Relaxed structures: MnZrS3

Films of MnZrS3 were cut with (001) or (100) faces. Each has the bulk's composition, and bare surfaces. Indices refer to the conventional cell of the ordered crystal (P21/m). The in-plane lattice was held at the bulk's, and all atoms relaxed.

MnZrS3 (P21/m), spin-polarized, relaxed in r2SCAN (VASP):
{"group": "P2_1/m", "cell": {"a": 7.197, "b": 3.607, "c": 7.296, "beta": 94.82}, "sites": [["Mn", "2e", 0.135, 0.75, 0.1798], ["S", "2e", 0.117, 0.75, 0.8265], ["S", "2e", 0.3207, 0.75, 0.478], ["S", "2e", 0.3796, 0.25, 0.1152], ["Zr", "2e", 0.3797, 0.25, 0.7365]]}

The (001) surface of MnZrS3 (P21/m), 14.4 Å film, spin-polarized, relaxed in PBEsol (GPAW):
20
Lattice="6.9806 0 0 0 3.5341 0 0 0 25.848" pbc="T T F"
S 2.627 0.884 6.413
S 6.019 0.884 6.755
Mn 0.837 2.651 7.042
Zr 4.183 2.651 7.607
S 1.934 2.651 9.139
S 4.47 0.884 9.481
Zr 2.216 0.884 11.015
Mn 5.545 0.884 11.619
S 0.312 2.651 11.683
S 3.837 2.651 12.125
S 1.989 0.884 13.723
S 5.515 0.884 14.165
Mn 0.281 2.651 14.229
Zr 3.61 2.651 14.833
S 1.356 2.651 16.367
S 3.892 0.884 16.709
Zr 1.643 0.884 18.241
Mn 4.989 0.884 18.806
S 6.788 2.651 19.093
S 3.199 2.651 19.435

The (001) surface of MnZrS3 (P21/m), 14.4 Å film, spin-polarized, relaxed in r2SCAN (VASP):
20
Lattice="7.1968 0 0 0 3.6069 0 0 0 25.848" pbc="T T F"
S 2.766 0.902 6.387
S 6.201 0.902 6.749
Mn 0.849 2.705 7.004
Zr 4.31 2.705 7.578
S 2.036 2.705 9.127
S 4.583 0.902 9.455
Zr 2.298 0.902 11.011
Mn 5.738 0.902 11.618
S 0.353 2.705 11.661
S 3.939 2.705 12.089
S 2.067 0.902 13.759
S 5.653 0.902 14.187
Mn 0.268 2.705 14.23
Zr 3.709 2.705 14.837
S 1.424 2.705 16.393
S 3.97 0.902 16.721
Zr 1.696 0.902 18.27
Mn 5.158 0.902 18.844
S 7.003 2.705 19.099
S 3.241 2.705 19.461

The (100) surface of MnZrS3 (P21/m), 13.9 Å film, spin-polarized, relaxed in PBEsol (GPAW):
20
Lattice="3.5341 0 0 0 7.2465 0 0 0 25.2345" pbc="T T F"
S 2.651 0.124 5.737
S 0.884 3.81 6.774
Mn 0.884 6.252 6.932
Zr 2.651 2.046 7.238
S 0.884 0.867 8.645
S 2.651 5.402 9.897
Mn 2.651 0.527 10.289
S 2.651 2.695 11.289
Zr 0.884 4.567 11.656
S 0.884 0.001 11.858
S 2.651 5.575 13.377
Zr 2.651 1.009 13.578
S 0.884 2.882 13.946
Mn 0.884 5.049 14.945
S 0.884 0.175 15.338
S 2.651 4.709 16.59
Zr 0.884 3.53 17.997
Mn 2.651 6.571 18.302
S 2.651 1.767 18.461
S 0.884 5.452 19.498
